Relaxed structures: AlB4N3P2

In AlB4N3P2, every Al atom was replaced by Ga or In. Each began in the structure of AlB4N3P2, and the atoms and the lattice relaxed within its symmetry.

AlB4N3P2 (Cm), relaxed in PBEsol (our DFT code):
{"group": "Cm", "cell": {"a": 10.312, "b": 2.734, "c": 7.511, "beta": 124.7}, "sites": [["Al", "2a", 0.1267, 0, 0.6993], ["B", "2a", 0.024, 0, 0.0198], ["B", "2a", 0.1324, 0.5, 0.3764], ["B", "2a", 0.2846, 0.5, 0.2047], ["B", "2a", 0.3887, 0, 0.6564], ["N", "2a", 0.1146, 0.5, 0.151], ["N", "2a", 0.2127, 0, 0.5077], ["N", "2a", 0.471, 0.5, 0.7781], ["P", "2a", 0.3157, 0.5, 0.979], ["P", "2a", 0.4296, 0, 0.3776]]}

AlB4N3P2 (Cm), relaxed in SOGGA (VASP):
{"group": "Cm", "cell": {"a": 10.29, "b": 2.729, "c": 7.459, "beta": 124.43}, "sites": [["Al", "2a", 0.1295, 0, 0.7017], ["B", "2a", 0.0242, 0, 0.0187], ["B", "2a", 0.1312, 0.5, 0.3769], ["B", "2a", 0.2835, 0.5, 0.2052], ["B", "2a", 0.3897, 0, 0.651], ["N", "2a", 0.1137, 0.5, 0.1505], ["N", "2a", 0.2114, 0, 0.5086], ["N", "2a", 0.4719, 0.5, 0.7767], ["P", "2a", 0.3176, 0.5, 0.9812], ["P", "2a", 0.4273, 0, 0.3796]]}

AlB4N3P2 (Cm), relaxed in r2SCAN (our DFT code):
{"group": "Cm", "cell": {"a": 10.399, "b": 2.737, "c": 7.805, "beta": 126.28}, "sites": [["Al", "2a", 0.1096, 0, 0.6916], ["B", "2a", 0.0239, 0, 0.0254], ["B", "2a", 0.1402, 0.5, 0.3739], ["B", "2a", 0.289, 0.5, 0.1997], ["B", "2a", 0.3827, 0, 0.6832], ["N", "2a", 0.1183, 0.5, 0.1527], ["N", "2a", 0.2217, 0, 0.4991], ["N", "2a", 0.4666, 0.5, 0.7877], ["P", "2a", 0.3077, 0.5, 0.9704], ["P", "2a", 0.4403, 0, 0.3664]]}

AlB4N3P2 (Cm), relaxed in HSE06 (our DFT code):
{"group": "Cm", "cell": {"a": 10.38, "b": 2.719, "c": 7.824, "beta": 126.4}, "sites": [["Al", "2a", 0.107, 0, 0.6903], ["B", "2a", 0.0248, 0, 0.0268], ["B", "2a", 0.1418, 0.5, 0.3734], ["B", "2a", 0.2884, 0.5, 0.1985], ["B", "2a", 0.3816, 0, 0.686], ["N", "2a", 0.1187, 0.5, 0.1526], ["N", "2a", 0.2231, 0, 0.4974], ["N", "2a", 0.4657, 0.5, 0.7895], ["P", "2a", 0.3081, 0.5, 0.9714], ["P", "2a", 0.4408, 0, 0.364]]}

AlB4N3P2 (Cm), relaxed in LDA (CP2K):
{"group": "Cm", "cell": {"a": 10.214, "b": 2.722, "c": 7.41, "beta": 124.32}, "sites": [["Al", "2a", 0.3689, 0.5, 0.2961], ["B", "2a", 0.1107, 0.5, 0.3511], ["B", "2a", 0.2151, 0, 0.794], ["B", "2a", 0.3696, 0, 0.6229], ["B", "2a", 0.476, 0.5, 0.982], ["N", "2a", 0.0275, 0, 0.2243], ["N", "2a", 0.2895, 0.5, 0.4903], ["N", "2a", 0.386, 0, 0.8493], ["P", "2a", 0.0737, 0.5, 0.6198], ["P", "2a", 0.183, 0, 0.0202]]}

GaB4N3P2 (Cm), unstable to distortion according to a learned potential, relaxed in r2SCAN (our DFT code):
{"group": "Cm", "cell": {"a": 10.627, "b": 2.662, "c": 7.866, "beta": 122.6}, "sites": [["B", "2a", 0.0971, 0.5, 0.8122], ["B", "2a", 0.1647, 0.5, 0.2933], ["B", "2a", 0.3087, 0, 0.6254], ["B", "2a", 0.4747, 0.5, 0.9664], ["Ga", "2a", 0.4294, 0, 0.3417], ["N", "2a", 0.1105, 0, 0.1866], ["N", "2a", 0.281, 0.5, 0.509], ["N", "2a", 0.4629, 0, 0.8432], ["P", "2a", 0.1166, 0, 0.6544], ["P", "2a", 0.3044, 0.5, 0.0178]]}

GaB4N3P2 (Cm), unstable to distortion according to a learned potential, relaxed in HSE06 (our DFT code):
{"group": "Cm", "cell": {"a": 10.541, "b": 2.695, "c": 7.66, "beta": 121.96}, "sites": [["B", "2a", 0.0971, 0.5, 0.8097], ["B", "2a", 0.1635, 0.5, 0.2905], ["B", "2a", 0.3093, 0, 0.6256], ["B", "2a", 0.4729, 0.5, 0.9651], ["Ga", "2a", 0.4305, 0, 0.345], ["N", "2a", 0.1085, 0, 0.1858], ["N", "2a", 0.2827, 0.5, 0.5067], ["N", "2a", 0.4619, 0, 0.8419], ["P", "2a", 0.12, 0, 0.6594], ["P", "2a", 0.3036, 0.5, 0.0204]]}

InB4N3P2 (Cm), relaxed in SOGGA (VASP):
{"group": "Cm", "cell": {"a": 10.852, "b": 2.688, "c": 8.346, "beta": 126.33}, "sites": [["B", "2a", 0.0911, 0.5, 0.8069], ["B", "2a", 0.1625, 0.5, 0.2981], ["B", "2a", 0.3059, 0, 0.629], ["B", "2a", 0.4837, 0.5, 0.9637], ["In", "2a", 0.4186, 0, 0.3305], ["N", "2a", 0.1192, 0, 0.1888], ["N", "2a", 0.2676, 0.5, 0.517], ["N", "2a", 0.4668, 0, 0.845], ["P", "2a", 0.1267, 0, 0.6822], ["P", "2a", 0.3079, 0.5, 0.9888]]}

InB4N3P2 (Cm), relaxed in r2SCAN (our DFT code):
{"group": "Cm", "cell": {"a": 11.569, "b": 2.679, "c": 8.642, "beta": 129.23}, "sites": [["B", "2a", 0.0891, 0.5, 0.8145], ["B", "2a", 0.1609, 0.5, 0.2995], ["B", "2a", 0.3266, 0, 0.6265], ["B", "2a", 0.4832, 0.5, 0.9655], ["In", "2a", 0.4111, 0, 0.3183], ["N", "2a", 0.1144, 0, 0.1916], ["N", "2a", 0.2727, 0.5, 0.5213], ["N", "2a", 0.4693, 0, 0.8497], ["P", "2a", 0.1179, 0, 0.6906], ["P", "2a", 0.3048, 0.5, 0.9724]]}

InB4N3P2 (Cm), relaxed in HSE06 (our DFT code):
{"group": "Cm", "cell": {"a": 10.764, "b": 2.725, "c": 8.257, "beta": 125.79}, "sites": [["B", "2a", 0.0934, 0.5, 0.8053], ["B", "2a", 0.1652, 0.5, 0.2996], ["B", "2a", 0.3039, 0, 0.6306], ["B", "2a", 0.4831, 0.5, 0.9643], ["In", "2a", 0.4158, 0, 0.3277], ["N", "2a", 0.1212, 0, 0.1903], ["N", "2a", 0.2687, 0.5, 0.5168], ["N", "2a", 0.4674, 0, 0.8448], ["P", "2a", 0.1223, 0, 0.676], ["P", "2a", 0.3089, 0.5, 0.9945]]}

InB4N3P2 (Cm), relaxed in LDA (CP2K):
{"group": "Cm", "cell": {"a": 10.799, "b": 2.681, "c": 8.327, "beta": 126.37}, "sites": [["B", "2a", 0.0923, 0.5, 0.8065], ["B", "2a", 0.1629, 0.5, 0.2993], ["B", "2a", 0.3058, 0, 0.6294], ["B", "2a", 0.4845, 0.5, 0.9641], ["In", "2a", 0.4167, 0, 0.3285], ["N", "2a", 0.1198, 0, 0.1898], ["N", "2a", 0.2674, 0.5, 0.5174], ["N", "2a", 0.4678, 0, 0.8453], ["P", "2a", 0.1242, 0, 0.6802], ["P", "2a", 0.3086, 0.5, 0.9893]]}
